Relaxed structures: CaMnSi

Films of CaMnSi with (100) faces were cut to different thicknesses. Each has the bulk's composition, and bare surfaces. The in-plane lattice was held at the bulk's, and all atoms relaxed.

The (100) surface of CaMnSi (P4/nmm), 3.9 Å film, spin-polarized, relaxed in PBEsol (Quantum ESPRESSO):
6
Lattice="3.8922 0 0 0 7.5744 0 0 0 14.9461" pbc="T T F"
Ca 1.946 4.792 6.323
Mn 0 0.339 6.707
Si 1.946 1.669 6.826
Si 0 5.906 8.12
Mn 1.946 7.235 8.239
Ca 0 2.783 8.623

The (100) surface of CaMnSi (P4/nmm), 5.8 Å film, spin-polarized, relaxed in PBEsol (Quantum ESPRESSO):
9
Lattice="3.8922 0 0 0 7.5744 0 0 0 16.8923" pbc="T T F"
Ca 1.946 5.475 6.201
Si 1.946 1.177 6.517
Mn 0 0.055 7.007
Ca 0 2.629 8.446
Si 0 5.757 8.446
Mn 1.946 7.369 8.446
Mn 0 0.055 9.885
Si 1.946 1.177 10.375
Ca 1.946 5.475 10.691

The (100) surface of CaMnSi (P4/nmm), 7.8 Å film, spin-polarized, relaxed in PBEsol (Quantum ESPRESSO):
12
Lattice="3.8922 0 0 0 7.5744 0 0 0 18.8384" pbc="T T F"
Ca 1.946 5.577 6.304
Si 1.946 1.135 6.631
Mn 0 0.05 7.059
Ca 0 2.713 8.248
Si 0 5.878 8.585
Mn 1.946 7.437 8.755
Mn 0 0.137 10.084
Si 1.946 1.697 10.253
Ca 1.946 4.861 10.59
Mn 1.946 7.524 11.78
Si 0 6.44 12.207
Ca 0 1.998 12.534

The (100) surface of CaMnSi (P4/nmm), 9.7 Å film, spin-polarized, relaxed in PBEsol (Quantum ESPRESSO):
15
Lattice="3.8922 0 0 0 7.5744 0 0 0 20.7845" pbc="T T F"
Ca 1.946 5.529 6.317
Si 1.946 1.162 6.559
Mn 0 0.066 6.935
Ca 0 2.56 8.35
Si 0 6.006 8.568
Mn 1.946 7.458 8.647
Si 1.946 1.46 10.392
Ca 1.946 4.878 10.392
Mn 0 7.567 10.392
Mn 1.946 7.458 12.137
Si 0 6.006 12.216
Ca 0 2.56 12.434
Mn 0 0.066 13.849
Si 1.946 1.162 14.225
Ca 1.946 5.529 14.468
